Relaxed structures: Hf2Sn

Superlattices of Hf2Sn and Hf2Zn were built with (001) interfaces. Each has n planes of Sn and then n of Zn, and n was varied. Each stands free: its atoms and lattice relaxed, so the two kinds of layer share one in-plane lattice. The two pure crystals are given unstrained, in the same structure.

Hf2Sn (I4/mmm), relaxed in vdW-DF3-opt1 (Quantum ESPRESSO):
{"group": "I4/mmm", "cell": {"a": 3.641, "c": 9.6}, "sites": [["Hf", "4e", 0, 0, 0.3355], ["Sn", "2a", 0, 0, 0]]}

Hf2Sn (I4/mmm), relaxed in HSEsol (our DFT code):
{"group": "I4/mmm", "cell": {"a": 3.634, "c": 9.63}, "sites": [["Hf", "4e", 0, 0, 0.3363], ["Sn", "2a", 0, 0, 0]]}

Hf4ZnSn (P4/mmm), 1 + 1 superlattice, relaxed in PBEsol (our DFT code):
{"group": "P4/mmm", "cell": {"a": 3.16, "c": 12.225}, "sites": [["Hf", "2g", 0, 0, 0.3166], ["Hf", "2h", 0.5, 0.5, 0.145], ["Sn", "1d", 0.5, 0.5, 0.5], ["Zn", "1a", 0, 0, 0]]}

Hf4ZnSn (P4/mmm), 1 + 1 superlattice, relaxed in vdW-DF3-opt1 (Quantum ESPRESSO):
{"group": "P4/mmm", "cell": {"a": 3.165, "c": 12.217}, "sites": [["Hf", "2g", 0, 0, 0.3156], ["Hf", "2h", 0.5, 0.5, 0.1446], ["Sn", "1d", 0.5, 0.5, 0.5], ["Zn", "1a", 0, 0, 0]]}

Hf4ZnSn (P4/mmm), 1 + 1 superlattice, relaxed in HSE06 (our DFT code):
{"group": "P4/mmm", "cell": {"a": 3.221, "c": 12.263}, "sites": [["Hf", "2g", 0, 0, 0.3162], ["Hf", "2h", 0.5, 0.5, 0.1459], ["Sn", "1d", 0.5, 0.5, 0.5], ["Zn", "1a", 0, 0, 0]]}

Hf4ZnSn (P4/mmm), 1 + 1 superlattice, relaxed in HSEsol (our DFT code):
{"group": "P4/mmm", "cell": {"a": 3.188, "c": 12.161}, "sites": [["Hf", "2g", 0, 0, 0.3166], ["Hf", "2h", 0.5, 0.5, 0.1456], ["Sn", "1d", 0.5, 0.5, 0.5], ["Zn", "1a", 0, 0, 0]]}

Hf4ZnSn (P4/mmm), 1 + 1 superlattice, relaxed in LDA (SIESTA):
{"group": "P4/mmm", "cell": {"a": 3.111, "c": 12.144}, "sites": [["Hf", "2g", 0, 0, 0.3153], ["Hf", "2h", 0.5, 0.5, 0.1441], ["Sn", "1d", 0.5, 0.5, 0.5], ["Zn", "1a", 0, 0, 0]]}

Hf4ZnSn (P4/nmm), 2 + 2 superlattice, relaxed in PBEsol (our DFT code):
{"group": "P4/nmm", "origin": 2, "cell": {"a": 3.147, "c": 24.662}, "sites": [["Hf", "2c", 0.25, 0.25, 0.2737], ["Hf", "2c", 0.25, 0.25, 0.4568], ["Hf", "2c", 0.25, 0.25, 0.8114], ["Hf", "2c", 0.25, 0.25, 0.9576], ["Sn", "2c", 0.25, 0.25, 0.6346], ["Zn", "2c", 0.25, 0.25, 0.1154]]}

Hf4ZnSn (P4/nmm), 2 + 2 superlattice, relaxed in vdW-DF3-opt1 (Quantum ESPRESSO):
{"group": "P4/nmm", "origin": 2, "cell": {"a": 3.149, "c": 24.672}, "sites": [["Hf", "2c", 0.25, 0.25, 0.2729], ["Hf", "2c", 0.25, 0.25, 0.457], ["Hf", "2c", 0.25, 0.25, 0.8118], ["Hf", "2c", 0.25, 0.25, 0.9577], ["Sn", "2c", 0.25, 0.25, 0.635], ["Zn", "2c", 0.25, 0.25, 0.1151]]}

Hf4ZnSn (P4/nmm), 2 + 2 superlattice, relaxed in HSE06 (our DFT code):
{"group": "P4/nmm", "origin": 2, "cell": {"a": 3.209, "c": 24.671}, "sites": [["Hf", "2c", 0.25, 0.25, 0.274], ["Hf", "2c", 0.25, 0.25, 0.4569], ["Hf", "2c", 0.25, 0.25, 0.8108], ["Hf", "2c", 0.25, 0.25, 0.9579], ["Sn", "2c", 0.25, 0.25, 0.6343], ["Zn", "2c", 0.25, 0.25, 0.1159]]}

Hf4ZnSn (P4/nmm), 2 + 2 superlattice, relaxed in HSEsol (our DFT code):
{"group": "P4/nmm", "origin": 2, "cell": {"a": 3.176, "c": 24.441}, "sites": [["Hf", "2c", 0.25, 0.25, 0.2743], ["Hf", "2c", 0.25, 0.25, 0.4565], ["Hf", "2c", 0.25, 0.25, 0.8108], ["Hf", "2c", 0.25, 0.25, 0.9577], ["Sn", "2c", 0.25, 0.25, 0.6341], ["Zn", "2c", 0.25, 0.25, 0.1159]]}

Hf4ZnSn (P4/nmm), 2 + 2 superlattice, relaxed in LDA (SIESTA):
{"group": "P4/nmm", "origin": 2, "cell": {"a": 3.093, "c": 24.559}, "sites": [["Hf", "2c", 0.25, 0.25, 0.2726], ["Hf", "2c", 0.25, 0.25, 0.4571], ["Hf", "2c", 0.25, 0.25, 0.8124], ["Hf", "2c", 0.25, 0.25, 0.9577], ["Sn", "2c", 0.25, 0.25, 0.6351], ["Zn", "2c", 0.25, 0.25, 0.1146]]}

Hf2Zn (I4/mmm), relaxed in r2SCAN (our DFT code):
{"group": "I4/mmm", "cell": {"a": 3.238, "c": 11.179}, "sites": [["Hf", "4e", 0, 0, 0.3416], ["Zn", "2a", 0, 0, 0]]}

Hf2Zn (I4/mmm), relaxed in vdW-DF3-opt1 (Quantum ESPRESSO):
{"group": "I4/mmm", "cell": {"a": 3.194, "c": 11.189}, "sites": [["Hf", "4e", 0, 0, 0.3414], ["Zn", "2a", 0, 0, 0]]}

Hf2Zn (I4/mmm), relaxed in HSE06 (our DFT code):
{"group": "I4/mmm", "cell": {"a": 3.264, "c": 11.251}, "sites": [["Hf", "4e", 0, 0, 0.3401], ["Zn", "2a", 0, 0, 0]]}

Hf2Zn (I4/mmm), relaxed in HSEsol (our DFT code):
{"group": "I4/mmm", "cell": {"a": 3.228, "c": 11.157}, "sites": [["Hf", "4e", 0, 0, 0.3406], ["Zn", "2a", 0, 0, 0]]}

Hf2Zn (I4/mmm), relaxed in LDA (SIESTA):
{"group": "I4/mmm", "cell": {"a": 3.131, "c": 11.098}, "sites": [["Hf", "4e", 0, 0, 0.3418], ["Zn", "2a", 0, 0, 0]]}
